Trigonal LaYGeSe from first principles

The starting structure is a calculated one from the Alexandria database (agm005212577).

Method
We optimised the atoms and lattice with plane-wave r2SCAN in our DFT code, keeping the symmetry. We then ran WC (GPAW) on the result. For comparison we relaxed it with PBEsol (our DFT code) and the machine-learned potential PET-MAD-S 1.6.

Computing times, on virtual CPUs of a shared AMD EPYC server
Method | k-points | One run
r2SCAN (our DFT code) | 11×11×11 | 97 s on 1 CPU
r2SCAN (VASP) | 11×11×11 | not given
PBEsol (our DFT code) | 11×11×11 | 47 s on 1 CPU
WC (GPAW) | 11×11×11 | not given
MS1 (VASP) | 11×11×11 | not given
r2SCAN+SOC (our DFT code) | 11×11×11 | 1.7 min on 2 CPUs
HSE12s (our DFT code) | 10×10×10 | 66 s on 12 CPUs
HSE06 (our DFT code) | 10×10×10 | 54 s on 12 CPUs
PET-MAD-S 1.6 | n/a | under 1 s on 1 CPU
One run is the wall time to compute the 4-atom cell from scratch, at fixed geometry with those k-points, plus any analysis of its bands, orbitals and charges, which differs between methods.

The density of states is a broadened average over interpolated bands, and can be 20% or more from the value at the Fermi level itself.

Structure
The crystal is trigonal (R3m). Its primitive cell in JSON:
{"lattice_angstrom": [[-2.1327, 3.694, 0.0], [2.1327, 3.694, 0.0], [-2.1327, -1.2313, -7.0048]], "species": ["Ge", "Se", "Y", "La"], "fractional": [[0.2499, 0.5002, 0.2503], [0.759, 0.482, 0.723], [0.508, 0.984, 0.4759], [0.9991, 0.0018, 0.0028]]}

Stability
At 0 K, PBEsol finds no imaginary vibration at the zone centre.

Properties
Formation energy (eV/atom): r2SCAN gives −1.649, PBEsol gives −1.440, PET-MAD-S 1.6 gives −1.651
Volume per atom (Å³): r2SCAN gives 27.59, PBEsol gives 26.26, PET-MAD-S 1.6 gives 27.65
Bulk modulus (GPa): PBEsol gives 68, PET-MAD-S 1.6 gives 58
Density of states at E_F (states/eV per atom): r2SCAN gives 0.18, PBEsol gives 0.30, WC gives 0.27
Shear modulus (GPa): PBEsol gives 36, PET-MAD-S 1.6 gives 36
Debye temperature from elasticity (K): PBEsol gives 274, PET-MAD-S 1.6 gives 274

It has no band gap in r2SCAN, and the states at the Fermi level are mainly Ge p and Y d. It has none in HSE12s or HSE06 either.